Relaxed structures: ScNiSb

Films of ScNiSb with (110) faces were cut to different thicknesses. Each has the bulk's composition, and bare surfaces. Indices refer to the conventional cell of the ordered crystal (F-43m). The in-plane lattice was held at the bulk's, and all atoms relaxed.

The (110) surface of ScNiSb (F-43m), 4.3 Å film, relaxed in r2SCAN (VASP):
6
Lattice="6.0837 0 0 0 4.3019 0 0 0 15.1342" pbc="T T F"
Sb 3.021 2.151 6.364
Ni 1.558 0 6.666
Sc 6.067 2.151 6.653
Sc 3.026 0 8.481
Ni 4.6 2.151 8.468
Sb 6.063 0 8.77

The (110) surface of ScNiSb (F-43m), 4.3 Å film, relaxed in PBEsol (VASP):
6
Lattice="6.0356 0 0 0 4.2678 0 0 0 15.1342" pbc="T T F"
Sb 2.997 2.134 6.382
Sc 6.02 2.134 6.646
Ni 1.546 0 6.668
Sc 3.002 0 8.488
Ni 4.564 2.134 8.467
Sb 6.015 0 8.753
